Tetragonal W4Cu from first principles

This crystal was built from W4Ag (I4/mmm; itself made from W by substitution) by replacing Ag by Cu.

The geometry is from r2SCAN (500 eV cutoff) under symmetry constraints. Values from PBEsol follow a separate relaxation.

Computing times, on virtual CPUs of a shared AMD EPYC server
Method | k-points | One run
r2SCAN | 12×12×12 | 82 s on 1 CPU
PBEsol | 12×12×12 | 44 s on 1 CPU
r2SCAN+SOC | 12×12×12 | 98 s on 2 CPUs
HSE06 | 10×10×10 | 37 s on 8 CPUs
One run is the wall time to compute the 5-atom cell from scratch, at fixed geometry with those k-points, plus any analysis of its bands, orbitals and charges, which differs between methods.

The plasma energy is the unscreened one, from the bands' slopes on the Fermi surface, which was sampled on a fine grid of its own, and not on the k-mesh. It is not the plasmon's energy, which is shifted by transitions between bands. Among metals that have been measured, Drude fits to optical data mostly come within 10% of such values for simple and noble metals. They are up to about 40% lower for transition metals and their compounds, and lower still for strongly correlated ones. The mean over directions is a root mean square. Spin-orbit coupling can matter with W: in tests on metals with 5d elements, it lowered the plasma energy by 5% typically and 17% at most. The resistivity is only the part that phonons cause in a perfect, ordered crystal, by the Boltzmann equation with harmonic phonons and no thermal expansion. In tests, half of 74 compounds measured 1.1 to 2 times r2SCAN's value, or 1.2 to 2.1 times PBEsol's, in part from their defects. A quarter measured more, carbides often several times as much, and a few about a third less than was computed. Spin-orbit coupling is left out, and can matter with W: in tests with Ta, W, Re, Ir and Pt, leaving it out put the resistivity 4 to 36% low. With a mean free path under about 3 nm a real metal's resistivity begins to saturate. That is left out, and may be why PBEsol puts titanium's and vanadium's about 25% high. Vanadium's is 60% high in r2SCAN, which makes its coupling too strong. The mean over directions is the inverse of the mean conductivity, and is near a polycrystal's value.

The crystal is tetragonal (I4/mmm). Its primitive cell in extended XYZ format, in Å:
5
Lattice="0 -3.2145 0 -3.2145 0 0 1.6072 -1.6072 -7.3231" pbc="T T T"
Cu 0 0 0
W 0 -3.214 -5.928
W -1.607 -1.607 -4.487
W 0 -3.214 -2.837
W -1.607 -1.607 -1.395

At 0 K, r2SCAN finds no imaginary vibration in a supercell of 320 atoms. In r2SCAN it is unstable against its elements.

Property | Method and value
Formation energy (eV/atom) | r2SCAN gives 0.281, PBEsol gives 0.257
Volume per atom (Å³) | r2SCAN gives 15.13, PBEsol gives 14.92
Resistivity from phonons at 300 K (mean over directions), in μΩ cm | r2SCAN gives 73.8, PBEsol gives 73.6
Drude plasma energy (mean over directions), in eV | r2SCAN gives 3.65, PBEsol gives 3.70

It has no band gap in r2SCAN, and the states at the Fermi level are mainly W d. It has none in HSE06 either.